Relaxed structures: Ba4LaO5

In Ba4LaO5, one O atom in 15 (next to 5 Ba and 1 La) was replaced by N or F. All runs used one cell of 30 atoms, in which the atoms and the lattice relaxed.

Ba4LaO5 (I4), relaxed in HSE06:
{"group": "I4", "cell": {"a": 8.6, "c": 5.453}, "sites": [["Ba", "8c", 0.1011, 0.6997, 0.9992], ["La", "2a", 0, 0, 0.5133], ["O", "2a", 0, 0, 0.9649], ["O", "8c", 0.092, 0.7285, 0.4999]]}

N substituting for O (next to 5 Ba and 1 La) in Ba4LaO5 (I4), 1 in 15, relaxed in r2SCAN:
30
Lattice="-8.6516 -0.0039 -0.0003 -0.0038 -8.6602 -0.0018 4.328 4.3338 8.2094" pbc="T T T"
Ba -6.046 -7.784 0.007
Ba -0.861 -6.059 0.01
La -4.321 -4.336 0.032
O -1.977 -3.537 0.018
Ba -7.763 -2.592 0.012
Ba -2.596 -0.877 0.017
O -4.312 -4.361 2.495
Ba -3.449 -6.929 2.729
O -0.805 -6.262 2.736
Ba -6.916 -5.225 2.728
Ba -1.741 -3.444 2.728
O 0.754 -2.365 2.736
Ba -5.212 -1.74 2.734
O -2.454 -0.827 2.727
N -6.374 0.76 2.73
La 0.065 0.026 2.821
O -1.995 -3.532 5.437
O -0.007 0.002 5.399
O 1.986 -5.105 5.486
Ba 0.884 -2.592 5.465
O -5.119 -1.999 5.491
Ba -2.597 -0.873 5.454
Ba 2.613 0.881 5.466
O -3.5 1.991 5.485
Ba -0.858 2.608 5.465
La -4.324 -4.333 5.553
O -4.336 -4.333 7.975
O 0.825 -2.349 8.185
O -2.347 -0.775 8.178
O -0.786 2.341 8.182

N substituting for O (next to 5 Ba and 1 La) in Ba4LaO5 (I4), 1 in 15, relaxed in PBEsol:
30
Lattice="-8.5673 -0.0046 0.0003 -0.0046 -8.5749 -0.0016 4.2857 4.2913 8.1195" pbc="T T T"
Ba -5.986 -7.708 0.011
Ba -0.853 -5.999 0.011
La -4.279 -4.294 0.03
O -1.961 -3.5 0.02
Ba -7.687 -2.567 0.014
Ba -2.572 -0.871 0.015
O -4.268 -4.32 2.464
Ba -3.417 -6.861 2.701
O -0.796 -6.204 2.707
Ba -6.849 -5.177 2.7
Ba -1.722 -3.411 2.698
O 0.748 -2.335 2.707
Ba -5.164 -1.721 2.706
O -2.417 -0.819 2.699
N -6.304 0.757 2.701
La 0.047 0.022 2.79
O -0.009 0.002 5.328
O 1.965 -5.058 5.427
O -1.979 -3.495 5.377
Ba 0.876 -2.567 5.405
O -5.075 -1.98 5.433
Ba -2.575 -0.866 5.398
Ba 2.589 0.872 5.403
O -3.461 1.972 5.428
Ba -0.85 2.584 5.406
La -4.283 -4.291 5.489
O -4.296 -4.291 7.89
O 0.821 -2.326 8.096
O -2.326 -0.771 8.09
O -0.783 2.318 8.094

N substituting for O (next to 5 Ba and 1 La) in Ba4LaO5 (I4), 1 in 15, relaxed in HSE06:
30
Lattice="-8.6331 -0.0027 -0.0011 -0.0027 -8.6447 -0.0024 4.3189 4.3259 8.1974" pbc="T T T"
Ba -6.035 -7.76 0.01
Ba -0.87 -6.049 0.011
La -4.311 -4.328 0.047
O -1.974 -3.532 0.021
Ba -7.738 -2.588 0.011
Ba -2.591 -0.885 0.017
O -4.3 -4.353 2.471
Ba -3.442 -6.921 2.725
O -0.796 -6.256 2.732
Ba -6.899 -5.227 2.724
Ba -1.738 -3.428 2.724
O 0.75 -2.355 2.733
Ba -5.208 -1.731 2.73
O -2.448 -0.825 2.723
N -6.345 0.762 2.727
La 0.071 0.028 2.832
O -1.991 -3.528 5.426
Ba -2.59 -0.881 5.446
O -0.007 0.002 5.358
O 1.985 -5.091 5.479
Ba 0.893 -2.586 5.457
O -5.104 -1.998 5.485
Ba 2.604 0.89 5.456
O -3.495 1.991 5.48
Ba -0.869 2.602 5.457
La -4.314 -4.323 5.56
O -4.327 -4.325 7.95
O 0.821 -2.342 8.17
O -2.34 -0.769 8.165
O -0.782 2.333 8.167

F substituting for O (next to 5 Ba and 1 La) in Ba4LaO5 (I4), 1 in 15, relaxed in r2SCAN:
30
Lattice="-8.6292 -0.0024 -0.0002 -0.0024 -8.604 0.0004 4.316 4.3028 8.1898" pbc="T T T"
O -3.539 -6.64 0.007
O -6.658 -5.116 0.017
O -5.116 -1.96 0.005
La -4.324 -4.308 0.061
O -4.337 -4.285 2.61
Ba -3.408 -6.854 2.726
O -0.79 -6.296 2.726
Ba -6.937 -5.071 2.725
Ba -1.726 -3.46 2.725
O 0.816 -2.345 2.727
Ba -5.133 -1.755 2.725
O -2.324 -0.792 2.731
F -6.181 0.852 2.732
La -0.107 -0.051 2.761
O 0.003 -0.007 5.245
O 1.965 -5.115 5.441
O -3.541 1.955 5.45
La -4.323 -4.309 5.5
O -1.967 -3.514 5.482
Ba 0.866 -2.578 5.454
O -5.114 -1.954 5.451
Ba -2.603 -0.861 5.469
Ba 2.59 0.858 5.515
Ba -0.861 2.572 5.45
O -4.317 -4.308 8.078
Ba -1.723 -3.448 8.123
Ba 3.454 -1.727 8.182
O 2.34 0.791 8.163
Ba -3.448 1.723 8.179
Ba 1.711 3.447 8.167

F substituting for O (next to 5 Ba and 1 La) in Ba4LaO5 (I4), 1 in 15, relaxed in PBEsol:
30
Lattice="-8.541 -0.0019 -0.0005 -0.0019 -8.5168 0.0003 4.2719 4.2591 8.098" pbc="T T T"
O -3.5 -6.574 0.009
O -6.59 -5.069 0.017
O -5.067 -1.939 0.007
La -4.28 -4.264 0.057
O -4.295 -4.239 2.583
Ba -3.37 -6.785 2.695
O -0.787 -6.231 2.696
Ba -6.869 -5.017 2.694
Ba -1.708 -3.423 2.694
O 0.811 -2.326 2.697
Ba -5.08 -1.736 2.694
O -2.302 -0.785 2.701
La -0.099 -0.049 2.724
F -6.119 0.846 2.701
O 0.004 -0.007 5.185
O 1.944 -5.067 5.38
La -4.279 -4.264 5.435
O -1.945 -3.475 5.423
Ba 0.857 -2.554 5.394
O -5.064 -1.934 5.389
Ba -2.577 -0.852 5.405
O -3.503 1.934 5.388
Ba -0.853 2.547 5.39
Ba 2.564 0.85 5.454
O -4.271 -4.265 7.992
Ba -1.704 -3.412 8.03
Ba 3.419 -1.708 8.09
O 2.317 0.787 8.071
Ba -3.413 1.703 8.086
Ba 1.692 3.412 8.076

F substituting for O (next to 5 Ba and 1 La) in Ba4LaO5 (I4), 1 in 15, relaxed in HSE06:
30
Lattice="-8.6106 -0.0028 -0.0001 -0.0028 -8.584 0.0004 4.3068 4.2931 8.1835" pbc="T T T"
O -3.534 -6.623 0.009
O -6.64 -5.103 0.02
O -5.102 -1.957 0.006
La -4.314 -4.299 0.081
O -4.331 -4.276 2.588
Ba -3.392 -6.835 2.724
O -0.788 -6.285 2.725
Ba -6.927 -5.052 2.723
Ba -1.723 -3.449 2.723
O 0.814 -2.338 2.726
Ba -5.12 -1.756 2.723
O -2.318 -0.79 2.732
F -6.18 0.849 2.733
La -0.115 -0.054 2.768
O 0.006 -0.007 5.213
O 1.962 -5.102 5.437
Ba 0.872 -2.572 5.447
O -3.538 1.952 5.448
Ba -0.866 2.566 5.444
La -4.313 -4.299 5.508
O -1.964 -3.509 5.484
O -5.099 -1.95 5.451
Ba -2.599 -0.867 5.464
Ba 2.587 0.864 5.518
O -4.307 -4.298 8.052
Ba -1.715 -3.432 8.109
Ba 3.44 -1.724 8.177
O 2.332 0.787 8.155
Ba -3.431 1.721 8.174
Ba 1.706 3.432 8.16
